Relaxed structures: Mg2PdNi

The amount of Co in Mg2PdNi was varied, by putting it in place of one Ni atom in cells of 32 and 16 atoms. In each cell the atoms and the lattice relaxed.

Mg2PdNi (P4/mmm), relaxed in PBEsol (our DFT code):
{"group": "P4/mmm", "cell": {"a": 4.186, "c": 3.336}, "sites": [["Mg", "2e", 0, 0.5, 0.5], ["Ni", "1a", 0, 0, 0], ["Pd", "1c", 0.5, 0.5, 0]]}

Mg2PdNi (P4/mmm), relaxed in r2SCAN-L (VASP):
{"group": "P4/mmm", "cell": {"a": 4.23, "c": 3.32}, "sites": [["Mg", "2e", 0, 0.5, 0.5], ["Ni", "1a", 0, 0, 0], ["Pd", "1c", 0.5, 0.5, 0]]}

Mg2PdNi (P4/mmm), relaxed in HSE06 (our DFT code):
{"group": "P4/mmm", "cell": {"a": 4.226, "c": 3.324}, "sites": [["Mg", "2e", 0, 0.5, 0.5], ["Ni", "1a", 0, 0, 0], ["Pd", "1c", 0.5, 0.5, 0]]}

Co substituting for Ni in Mg2PdNi (P4/mmm), 12.5% Co, relaxed in PBEsol (our DFT code):
{"group": "I4/mmm", "cell": {"a": 8.376, "c": 13.321}, "sites": [["Co", "2a", 0, 0, 0], ["Mg", "16n", 0, 0.2491, 0.1242], ["Mg", "16n", 0, 0.2498, 0.375], ["Ni", "2b", 0, 0, 0.5], ["Ni", "4c", 0, 0.5, 0], ["Ni", "4d", 0, 0.5, 0.25], ["Ni", "4e", 0, 0, 0.2492], ["Pd", "8f", 0.25, 0.25, 0.25], ["Pd", "8h", 0.2492, 0.2492, 0.5]]}

Co substituting for Ni in Mg2PdNi (P4/mmm), 12.5% Co, relaxed in r2SCAN (our DFT code):
{"group": "I4/mmm", "cell": {"a": 8.557, "c": 12.863}, "sites": [["Co", "2a", 0, 0, 0], ["Mg", "16n", 0, 0.2491, 0.1243], ["Mg", "16n", 0, 0.2501, 0.375], ["Ni", "2b", 0, 0, 0.5], ["Ni", "4c", 0, 0.5, 0], ["Ni", "4d", 0, 0.5, 0.25], ["Ni", "4e", 0, 0, 0.2495], ["Pd", "8f", 0.25, 0.25, 0.25], ["Pd", "8h", 0.2493, 0.2493, 0.5]]}

Co substituting for Ni in Mg2PdNi (P4/mmm), 12.5% Co, relaxed in r2SCAN-L (VASP):
{"group": "I4/mmm", "cell": {"a": 8.572, "c": 12.917}, "sites": [["Co", "2a", 0, 0, 0], ["Mg", "16n", 0, 0.2489, 0.1242], ["Mg", "16n", 0, 0.2501, 0.3749], ["Ni", "2b", 0, 0, 0.5], ["Ni", "4c", 0, 0.5, 0], ["Ni", "4d", 0, 0.5, 0.25], ["Ni", "4e", 0, 0, 0.2494], ["Pd", "8f", 0.25, 0.25, 0.25], ["Pd", "8h", 0.2492, 0.2492, 0.5]]}

Co substituting for Ni in Mg2PdNi (P4/mmm), 12.5% Co, relaxed in HSE06 (our DFT code):
{"group": "I4/mmm", "cell": {"a": 8.556, "c": 12.943}, "sites": [["Co", "2a", 0, 0, 0], ["Mg", "16n", 0, 0.2486, 0.1239], ["Mg", "16n", 0, 0.2501, 0.375], ["Ni", "2b", 0, 0, 0.5], ["Ni", "4c", 0, 0.5, 0], ["Ni", "4d", 0, 0.5, 0.25], ["Ni", "4e", 0, 0, 0.2487], ["Pd", "8f", 0.25, 0.25, 0.25], ["Pd", "8h", 0.2491, 0.2491, 0.5]]}

Co substituting for Ni in Mg2PdNi (P4/mmm), 25% Co, spin-polarized, relaxed in PBEsol (our DFT code):
{"group": "I4/mmm", "cell": {"a": 8.564, "c": 6.354}, "sites": [["Co", "2a", 0, 0, 0], ["Mg", "16n", 0, 0.249, 0.249], ["Ni", "2b", 0, 0, 0.5], ["Ni", "4c", 0, 0.5, 0], ["Pd", "8h", 0.2496, 0.2496, 0.5]]}

Co substituting for Ni in Mg2PdNi (P4/mmm), 25% Co, spin-polarized, relaxed in r2SCAN (our DFT code):
{"group": "I4/mmm", "cell": {"a": 8.702, "c": 6.288}, "sites": [["Co", "2a", 0, 0, 0], ["Mg", "16n", 0, 0.2499, 0.2507], ["Ni", "2b", 0, 0, 0.5], ["Ni", "4c", 0, 0.5, 0], ["Pd", "8h", 0.2497, 0.2497, 0.5]]}
